Relaxed structures: SnGe4Si

In SnGe4Si, one Sn atom in 4 was replaced by P, In or Sb. All runs used one cell of 24 atoms, in which the atoms and the lattice relaxed.

P substituting for Sn in SnGe4Si (P3m1), 1 in 4, relaxed in PBEsol (GPAW):
{"group": "P3m1", "cell": {"a": 8.129, "c": 9.934}, "sites": [["Ge", "1a", 0, 0, 0.0876], ["Ge", "1b", "1/3", "2/3", 0.4395], ["Ge", "1b", "1/3", "2/3", 0.688], ["Ge", "1c", "2/3", "1/3", 0.9811], ["Ge", "3d", 0.1651, 0.3303, 0.9959], ["Ge", "3d", 0.3178, 0.1589, 0.4247], ["Ge", "3d", 0.3271, 0.1635, 0.6735], ["Ge", "3d", 0.5007, 0.0014, 0.0663], ["P", "1a", 0, 0, 0.3359], ["Si", "1c", "2/3", "1/3", 0.736], ["Si", "3d", 0.1643, 0.3287, 0.7538], ["Sn", "3d", 0.0047, 0.5023, 0.3297]]}

In substituting for Sn in SnGe4Si (P3m1), 1 in 4, relaxed in PBEsol (GPAW):
{"group": "P3m1", "cell": {"a": 8.123, "c": 10.133}, "sites": [["Ge", "1a", 0, 0, 0.0665], ["Ge", "1b", "1/3", "2/3", 0.4298], ["Ge", "1b", "1/3", "2/3", 0.6724], ["Ge", "1c", "2/3", "1/3", 0.9907], ["Ge", "3d", 0.0002, 0.5001, 0.0708], ["Ge", "3d", 0.1667, 0.3335, 0.9883], ["Ge", "3d", 0.3253, 0.1626, 0.436], ["Ge", "3d", 0.3341, 0.1671, 0.6778], ["In", "1a", 0, 0, 0.3212], ["Si", "1c", "2/3", "1/3", 0.7532], ["Si", "3d", 0.1677, 0.3353, 0.7505], ["Sn", "3d", 0.5026, 0.0052, 0.332]]}

Sb substituting for Sn in SnGe4Si (P3m1), 1 in 4, relaxed in PBEsol (GPAW):
{"group": "P3m1", "cell": {"a": 8.198, "c": 10.073}, "sites": [["Ge", "1a", 0, 0, 0.0646], ["Ge", "1b", "1/3", "2/3", 0.4358], ["Ge", "1b", "1/3", "2/3", 0.6809], ["Ge", "1c", "2/3", "1/3", 0.987], ["Ge", "3d", 0.1676, 0.3353, 0.9905], ["Ge", "3d", 0.3315, 0.1658, 0.6793], ["Ge", "3d", 0.3405, 0.1702, 0.4337], ["Ge", "3d", 0.5005, 0.0011, 0.067], ["Sb", "1a", 0, 0, 0.3331], ["Si", "1c", "2/3", "1/3", 0.747], ["Si", "3d", 0.1662, 0.3325, 0.7512], ["Sn", "3d", 0.005, 0.5025, 0.3288]]}

Sb substituting for Sn in SnGe4Si (P3m1), 1 in 4, relaxed in r2SCAN (VASP):
{"group": "P3m1", "cell": {"a": 8.206, "c": 10.091}, "sites": [["Ge", "1a", 0, 0, 0.0634], ["Ge", "1b", "1/3", "2/3", 0.4355], ["Ge", "1b", "1/3", "2/3", 0.6799], ["Ge", "1c", "2/3", "1/3", 0.987], ["Ge", "3d", 0.1678, 0.3355, 0.99], ["Ge", "3d", 0.3316, 0.1658, 0.6794], ["Ge", "3d", 0.3399, 0.17, 0.4343], ["Ge", "3d", 0.5005, 0.0011, 0.0669], ["Sb", "1a", 0, 0, 0.333], ["Si", "1c", "2/3", "1/3", 0.7476], ["Si", "3d", 0.1664, 0.3327, 0.7513], ["Sn", "3d", 0.0045, 0.5023, 0.3293]]}
